Computed properties of MgZn2Cd2Te5 (P1)

MgZn2Cd2Te5 was derived from MgZn4Se5 (I-4; itself made from ZnSe by substitution) by replacing Se by Te, then replacing 50% of the Zn by Cd in an ordered pattern.

How was it computed?
The geometry is from PBEsol (our DFT code, 420 eV cutoff). Single-point runs followed with the hybrid HSE06 (our DFT code). Values from the machine-learned potential PET-OMat-S follow a separate relaxation.

Computing times, on virtual CPUs of a shared Intel Xeon server
Method | k-points | One run
PBEsol (our DFT code) | 5×5×5 | 5.5 min on 2 CPUs
LMBJ (VASP) | 5×5×5 | not given
r2SCAN (our DFT code) | 5×5×5 | 3 min on 4 CPUs
HSE06 (our DFT code) | 3×3×3 | 3.7 min on 2 CPUs
DSH (our DFT code) | 3×3×3 | 3.5 min on 2 CPUs
PET-OMat-S | n/a | under 1 s on 1 CPU
One run is the wall time to compute the 10-atom cell from scratch, at fixed geometry with those k-points, plus any analysis of its bands, orbitals and charges, which differs between methods. One run of DSH (our DFT code) leaves out the run for its permittivity.

Spin-orbit coupling is left out of the properties listed below, though the crystal holds Te.

Where are the atoms?
The crystal is triclinic (P1). Its primitive cell in JSON:
{"lattice_angstrom": [[-4.9541, 4.9781, 3.1571], [4.9543, -4.9789, 3.1589], [4.9857, 5.0106, -3.1584]], "species": ["Mg", "Zn", "Zn", "Cd", "Cd", "Te", "Te", "Te", "Te", "Te"], "fractional": [[0.7459, 0.2468, 0.4927], [0.9525, 0.6549, 0.1049], [0.3497, 0.4471, 0.2955], [0.5544, 0.854, 0.9078], [0.1498, 0.0494, 0.6994], [0.928, 0.3286, 0.2022], [0.5139, 0.5025, 0.0164], [0.087, 0.6893, 0.8114], [0.6797, 0.8789, 0.586], [0.2891, 0.0986, 0.3837]]}

What does the calculation predict?
Method | Band gap (eV) | Formation energy (eV/atom) | Volume per atom (Å³) | Bulk modulus (GPa)
PBEsol | 1.18 | −0.471 | 31.35 | 43
HSE06 | 2.20 | n/a | n/a | n/a
PET-OMat-S | n/a | −0.546 | 33.11 | 37

In PBEsol the gap is direct; the valence edge is mainly Te p; the conduction edge is mainly Te s, Cd s and Zn s.

What is known of its stability?
At 0 K, PBEsol finds no imaginary vibration at the zone centre.